Computed properties of Ca3PF3 (Pm-3m)

The starting structure is that of Mg3NF3 (Pm-3m), with Mg replaced by Ca and N replaced by P.

Quantum ESPRESSO relaxed the cell in PBEsol, with GBRV 1.5 ultrasoft PBEsol pseudopotentials, cutoffs of 45 Ry for the orbitals and 360 Ry for the density, and Gaussian smearing of 0.02 eV. That geometry also served for the hybrid HSE06@PBE (GPAW) and r2SCAN (Quantum ESPRESSO). A copy was also relaxed with the machine-learned potential SevenNet-0.

Computing times, on virtual CPUs of a shared server
Method | k-points | One run
PBEsol (Quantum ESPRESSO) | 5×5×5 | 89 s on 1 CPU
r2SCAN (Quantum ESPRESSO) | 5×5×5 | 9.4 min on 1 CPU
HSE06@PBE (GPAW) | 3×3×3 | not given
SevenNet-0 | n/a | under 1 s on 1 CPU
One run is the wall time to compute the 7-atom cell from scratch, at fixed geometry with those k-points, plus any analysis of its bands, orbitals and charges, which differs between methods.

A machine-learned potential finds that this structure, once disturbed, distorts and gains at least 106 meV per atom. The formation energy's elemental references include orthorhombic P.

The crystal is cubic, Pm-3m (No. 221), with a = 5.228 Å. Its sites are F 3d (0, 0, 1/2); P 1b (1/2, 1/2, 1/2); Ca 3c (0, 1/2, 1/2). Ca has 4 F at 2.61 and 2 P at 2.61 Å.

Band gap (eV): PBEsol gives 2.18, HSE06@PBE gives 3.43, r2SCAN gives 2.72
Formation energy (eV/atom): PBEsol gives −2.650, SevenNet-0 gives −2.629
Volume per atom (Å³): PBEsol gives 20.42, SevenNet-0 gives 21.66
Bulk modulus (GPa): PBEsol gives 51, SevenNet-0 gives 57
Harmonic-mean electron mass (m_e): PBEsol gives 0.631, r2SCAN gives 0.653
Harmonic-mean hole mass (m_e): PBEsol gives 0.47, r2SCAN gives 0.51
Long-wavelength refractive index: PBEsol gives 1.91

In PBEsol the gap is direct; the valence edge is mainly P p; the conduction edge is mainly Ca d.

At 0 K, PBEsol finds it unstable, with imaginary vibration at the zone centre (down to 152i cm⁻¹).